Computed properties of Ga3AsPN (P21)

This crystal was derived from GaN (P63mc) by replacing 66.7% of the N by P in an ordered pattern, then replacing 50% of the P by As in an ordered pattern.

VASP relaxed the cell in PBEsol, with PBE PAW potentials (N, P, Ga_d, As), a 520 eV cutoff, Gaussian smearing of 0.02 eV. That geometry also served for the hybrid PBE0 (VASP) and r2SCAN+rVV10 (VASP). A copy was also relaxed with the machine-learned potential PET-OMat-S.

Computing times, on virtual CPUs of a shared server
Method | k-points | One run
PBEsol (VASP) | 5×5×5 | 4.8 min on 2 CPUs
r2SCAN+rVV10 (VASP) | 5×5×5 | 6.7 min on 4 CPUs
PBE0 (VASP) | 3×3×3 | 11 min on 12 CPUs
PET-OMat-S | n/a | under 1 s on 1 CPU
One run is the wall time to compute the 12-atom cell from scratch, at fixed geometry with those k-points, plus any analysis of its bands, orbitals and charges, which differs between methods.

The formation energy's elemental references include orthorhombic P.

data_Ga3AsPN
_symmetry_space_group_name_H-M 'P21'
_symmetry_Int_Tables_number 4
_cell_length_a 6.316
_cell_length_b 5.979
_cell_length_c 6.347
_cell_angle_alpha 90
_cell_angle_beta 119.82
_cell_angle_gamma 90
loop_
_atom_site_label
_atom_site_fract_x
_atom_site_fract_y
_atom_site_fract_z
P1 0.1699 0.3748 0.6813
N1 0.8578 0.3784 0.0053
As1 0.494 0.3744 0.3218
Ga1 0.8527 0.4835 0.2966
Ga2 0.8753 0.0436 0.0071
Ga3 0.4506 0.9704 0.2803

At 0 K, PET-OMat-S finds no imaginary vibration at the zone centre.

Property | Method and value
Band gap (eV) | PBEsol gives 1.21, PBE0 gives 2.89, r2SCAN+rVV10 gives 1.68
Formation energy (eV/atom) | PBEsol gives −0.342, PET-OMat-S gives −0.316
Volume per atom (Å³) | PBEsol gives 17.33, PET-OMat-S gives 18.03
Bulk modulus (GPa) | PET-OMat-S gives 88
Harmonic-mean electron mass (m_e) | PBEsol gives 0.106, r2SCAN+rVV10 gives 0.130

In PBEsol the gap is nearly direct in this ordered cell; the valence edge is mainly N p, As p and P p.